Relaxed structures: HfZr2CN2

Biaxial strain was applied to HfZr2CN2 in the (001) plane. Positive strain is tensile. Indices refer to the conventional cell of the ordered crystal (C2/m). The atoms and the rest of the lattice relaxed, so that the only stress is the imposed one.

HfZr2CN2 (C2/m), -0.5% biaxial strain in the (001) plane, relaxed in PBEsol (Quantum ESPRESSO):
{"group": "C2/m", "cell": {"a": 16.708, "b": 3.22, "c": 5.622, "beta": 109.32}, "sites": [["C", "4i", 0.1646, 0, 0.9958], ["Hf", "4i", 0.0841, 0.5, 0.7526], ["N", "2b", 0, 0.5, 0], ["N", "2c", 0, 0, 0.5], ["N", "4i", 0.1638, 0.5, 0.5002], ["Zr", "4i", 0.0837, 0, 0.2474], ["Zr", "4i", 0.2499, 0.5, 0.2484]]}

HfZr2CN2 (C2/m), +0.5% biaxial strain in the (001) plane, relaxed in PBEsol (Quantum ESPRESSO):
{"group": "C2/m", "cell": {"a": 16.827, "b": 3.252, "c": 5.594, "beta": 109.15}, "sites": [["C", "4i", 0.1646, 0, 0.3334], ["Hf", "4i", 0.0843, 0.5, 0.416], ["N", "2b", 0, 0.5, 0], ["N", "2c", 0, 0, 0.5], ["N", "4i", 0.1636, 0.5, 0.8272], ["Zr", "4i", 0.0838, 0, 0.92], ["Zr", "4i", 0.2499, 0.5, 0.2512]]}

HfZr2CN2 (C2/m), +1% biaxial strain in the (001) plane, relaxed in PBEsol (Quantum ESPRESSO):
{"group": "C2/m", "cell": {"a": 16.857, "b": 3.268, "c": 5.581, "beta": 108.77}, "sites": [["C", "4i", 0.1646, 0, 0.3333], ["Hf", "4i", 0.0843, 0.5, 0.4162], ["N", "2b", 0, 0.5, 0], ["N", "2c", 0, 0, 0.5], ["N", "4i", 0.1636, 0.5, 0.8271], ["Zr", "4i", 0.0839, 0, 0.9199], ["Zr", "4i", 0.2499, 0.5, 0.2512]]}

HfZr2CN2 (C2/m), +1% biaxial strain in the (001) plane, other dimensions held, relaxed in PBEsol (Quantum ESPRESSO):
{"group": "C2/m", "cell": {"a": 16.901, "b": 3.268, "c": 5.614, "beta": 109.08}, "sites": [["C", "4i", 0.1646, 0, 0.3334], ["Hf", "4i", 0.0844, 0.5, 0.4161], ["N", "2b", 0, 0.5, 0], ["N", "2c", 0, 0, 0.5], ["N", "4i", 0.1635, 0.5, 0.827], ["Zr", "4i", 0.0839, 0, 0.9202], ["Zr", "4i", 0.2499, 0.5, 0.2515]]}
